Relaxed structures: Y2SiSe

One point defect at a time was put into Y2SiSe: Y vacancy (next to 4 Se and 2 Si); Y vacancy (next to 2 Se and 4 Si). The perfect cell has 32 atoms. Its lattice was held, and the atoms relaxed.

Y2SiSe (P4/mmm), relaxed in r2SCAN+SOC:
{"group": "P4/mmm", "cell": {"a": 4.113, "c": 5.792}, "sites": [["Se", "1c", 0.5, 0.5, 0], ["Si", "1b", 0, 0, 0.5], ["Y", "1a", 0, 0, 0], ["Y", "1d", 0.5, 0.5, 0.5]]}

A neutral Y vacancy (next to 4 Se and 2 Si) in Y2SiSe (P4/mmm), 32-atom cell, relaxed in r2SCAN:
{"group": "I4/mmm", "cell": {"a": 11.634, "c": 11.585}, "sites": [["Se", "8i", 0, 0.2514, 0], ["Se", "8j", 0, 0.2501, 0.5], ["Si", "4d", 0, 0.5, 0.25], ["Si", "4e", 0, 0, 0.2582], ["Si", "8f", 0.25, 0.25, 0.25], ["Y", "2b", 0, 0, 0.5], ["Y", "4c", 0, 0.5, 0], ["Y", "8h", 0.2463, 0.2463, 0], ["Y", "16n", 0, 0.2501, 0.2484]]}

A neutral Y vacancy (next to 4 Se and 2 Si) in Y2SiSe (P4/mmm), 32-atom cell, relaxed in PBEsol:
{"group": "I4/mmm", "cell": {"a": 11.461, "c": 11.434}, "sites": [["Se", "8i", 0, 0.2488, 0], ["Se", "8j", 0, 0.2498, 0.5], ["Si", "4d", 0, 0.5, 0.25], ["Si", "4e", 0, 0, 0.2553], ["Si", "8f", 0.25, 0.25, 0.25], ["Y", "2b", 0, 0, 0.5], ["Y", "4c", 0, 0.5, 0], ["Y", "8h", 0.2469, 0.2469, 0], ["Y", "16n", 0, 0.2506, 0.2483]]}

A neutral Y vacancy (next to 4 Se and 2 Si) in Y2SiSe (P4/mmm), 32-atom cell, relaxed in r2SCAN+SOC:
{"group": "I4/mmm", "cell": {"a": 11.633, "c": 11.583}, "sites": [["Se", "8i", 0, 0.2514, 0], ["Se", "8j", 0, 0.2501, 0.5], ["Si", "4d", 0, 0.5, 0.25], ["Si", "4e", 0, 0, 0.2583], ["Si", "8f", 0.25, 0.25, 0.25], ["Y", "2b", 0, 0, 0.5], ["Y", "4c", 0, 0.5, 0], ["Y", "8h", 0.2463, 0.2463, 0], ["Y", "16n", 0, 0.2501, 0.2484]]}

A neutral Y vacancy (next to 2 Se and 4 Si) in Y2SiSe (P4/mmm), 32-atom cell, relaxed in r2SCAN:
{"group": "I4/mmm", "cell": {"a": 11.634, "c": 11.585}, "sites": [["Se", "4d", 0, 0.5, 0.25], ["Se", "4e", 0, 0, 0.2495], ["Se", "8f", 0.25, 0.25, 0.25], ["Si", "8i", 0, 0.2479, 0], ["Si", "8j", 0, 0.2511, 0.5], ["Y", "2b", 0, 0, 0.5], ["Y", "4c", 0, 0.5, 0], ["Y", "8h", 0.2493, 0.2493, 0], ["Y", "16n", 0, 0.247, 0.2498]]}

A neutral Y vacancy (next to 2 Se and 4 Si) in Y2SiSe (P4/mmm), 32-atom cell, relaxed in PBEsol:
{"group": "I4/mmm", "cell": {"a": 11.461, "c": 11.434}, "sites": [["Se", "4d", 0, 0.5, 0.25], ["Se", "4e", 0, 0, 0.2477], ["Se", "8f", 0.25, 0.25, 0.25], ["Si", "8i", 0, 0.2435, 0], ["Si", "8j", 0, 0.2512, 0.5], ["Y", "2b", 0, 0, 0.5], ["Y", "4c", 0, 0.5, 0], ["Y", "8h", 0.2495, 0.2495, 0], ["Y", "16n", 0, 0.2473, 0.2504]]}

A neutral Y vacancy (next to 2 Se and 4 Si) in Y2SiSe (P4/mmm), 32-atom cell, relaxed in r2SCAN+SOC:
{"group": "I4/mmm", "cell": {"a": 11.633, "c": 11.583}, "sites": [["Se", "4d", 0, 0.5, 0.25], ["Se", "4e", 0, 0, 0.2495], ["Se", "8f", 0.25, 0.25, 0.25], ["Si", "8i", 0, 0.248, 0], ["Si", "8j", 0, 0.2511, 0.5], ["Y", "2b", 0, 0, 0.5], ["Y", "4c", 0, 0.5, 0], ["Y", "8h", 0.2493, 0.2493, 0], ["Y", "16n", 0, 0.247, 0.2498]]}
